Relaxed structures: In4PSb3

One point defect at a time was put into In4PSb3: Sb vacancy (site 2 of 3); Sb interstitial. The perfect cell has 32 atoms. Its lattice was held, and the atoms relaxed.

A neutral Sb vacancy (site 2 of 3) in In4PSb3 (R3m), 32-atom cell, relaxed in r2SCAN:
{"group": "R3m", "cell": {"a": 9.047, "c": 44.38}, "sites": [["In", "3a", 0, 0, 0.0124], ["In", "3a", 0, 0, 0.2534], ["In", "3a", 0, 0, 0.501], ["In", "3a", 0, 0, 0.7447], ["In", "9b", 0.1673, 0.3346, 0.8313], ["In", "9b", 0.1676, 0.3352, 0.0779], ["In", "9b", 0.1696, 0.3392, 0.3355], ["In", "9b", 0.1919, 0.3838, 0.5867], ["P", "3a", 0, 0, 0.6869], ["P", "9b", 0.1676, 0.3351, 0.0194], ["Sb", "3a", 0, 0, 0.1885], ["Sb", "3a", 0, 0, 0.4354], ["Sb", "9b", 0.167, 0.3339, 0.7675], ["Sb", "9b", 0.1693, 0.3386, 0.5221], ["Sb", "9b", 0.1715, 0.3429, 0.2718]]}

A neutral Sb vacancy (site 2 of 3) in In4PSb3 (R3m), 32-atom cell, relaxed in PBEsol:
{"group": "R3m", "cell": {"a": 8.994, "c": 44.144}, "sites": [["In", "3a", 0, 0, 0.012], ["In", "3a", 0, 0, 0.2542], ["In", "3a", 0, 0, 0.5013], ["In", "3a", 0, 0, 0.7445], ["In", "9b", 0.1675, 0.3349, 0.8313], ["In", "9b", 0.1677, 0.3354, 0.0775], ["In", "9b", 0.1697, 0.3394, 0.3352], ["In", "9b", 0.1958, 0.3915, 0.5874], ["P", "3a", 0, 0, 0.6868], ["P", "9b", 0.1679, 0.3359, 0.019], ["Sb", "3a", 0, 0, 0.1891], ["Sb", "3a", 0, 0, 0.4356], ["Sb", "9b", 0.1671, 0.3342, 0.7675], ["Sb", "9b", 0.1696, 0.3393, 0.5225], ["Sb", "9b", 0.173, 0.3461, 0.2713]]}
